Orthorhombic Ba2HoVTe5 from first principles

The starting structure is that of Ba2YInTe5 (Cmc21), with Y replaced by Ho, and In replaced by V.

Method
VASP relaxed the atoms and the lattice in PBE, with PBE PAW potentials (V_pv, Te, Ba_sv_GW, Ho_3), a 520 eV cutoff, Gaussian smearing of 0.05 eV and 5×5×2 k-points along the computed cell's own vectors. The spins are collinear and spin–orbit coupling is left out, so no moment has an orbital part. An atom's moment is the part within a sphere round it, so the atoms' moments needn't add up to the cell's. In a test, such moments on V to Ni lay typically 0.2 to 0.4 μB from measured ordered moments. In a test, a search of spin orders like the one below ended with antiparallel spins for three in four known antiferromagnets, and with parallel ones for seven in eight ferromagnets.

Computing times, on virtual CPUs of a shared Intel Xeon server
Method | k-points | Work | Runs | Total CPU time
PBE (VASP) | 5×5×2 | 1 cell of 18 atoms, relaxed | 5 | 7.3 h
A total includes any relaxation, mostly from another method's geometry, and further runs for band edges, spin states, other properties or references, whose cells and meshes can differ.

The 4f electrons of Ho are frozen in the core, as in Ho³⁺, so no computed moment includes theirs. By Hund's rules the free ion has 10 μB, from spin and orbit together, and a crystal's field can lower that. The PBE formation energy is against the pure elements, each relaxed by the same method. It includes the fitted corrections of Wang et al. (2021) that the Materials Project uses: −0.422 eV for each Te. In a test on known compounds, such values lay typically 0.05 eV per atom from measured enthalpies, and over 0.18 in one case of ten. It doesn't show whether the crystal is stable against other compounds.

Results
Net spin moment of the 18-atom cell, without the 4f electrons of Ho: PBE gives 4.00 μB
Formation energy: PBE gives −1.462 eV/atom
Volume: PBE gives 36.06 Å³ per atom

In PBE the state given has parallel spins, and no gap or one of under 0.1 eV. Its spins started with sizes of 3 μB on V. The crystal was first relaxed from a start with parallel spins, and one other pattern of signs was then tried at that geometry. The first state is the one given. The other had antiparallel spins that cancel, and lay 6 meV per atom of V above it. So small a difference leaves the true order open. The relaxation kept the symmetry of the atoms and their starting spins. Any distortions of under 0.02 Å were then averaged out.

Structure
The crystal is orthorhombic, Cmc21 (No. 36), with a = 4.597 Å, b = 19.959 Å, c = 14.148 Å. These and the sites are of the conventional cell, and the computed one has 18 atoms.

Element | Site | Position | Spin moment in PBE, without the 4f electrons of Ho (μB)
V | 4a | 0, 0.4342, 0.4255 | 1.93
Te | 4a | 0, 0.3487, 0.0103 | 0.00
Te | 4a | 0, 0.6921, 0.1659 | −0.01
Te | 4a | 0, 0.3062, 0.3701 | −0.02
Te | 4a | 0, 0.4951, 0.2634 | −0.06
Te | 4a | 0, 0.0384, 0.0110 | −0.10
Ba | 4a | 0, 0.1190, 0.3323 | 0.00
Ba | 4a | 0, 0.1295, 0.6907 | 0.00
Ho | 4a | 0, 0.1996, 0.0233 | 0.02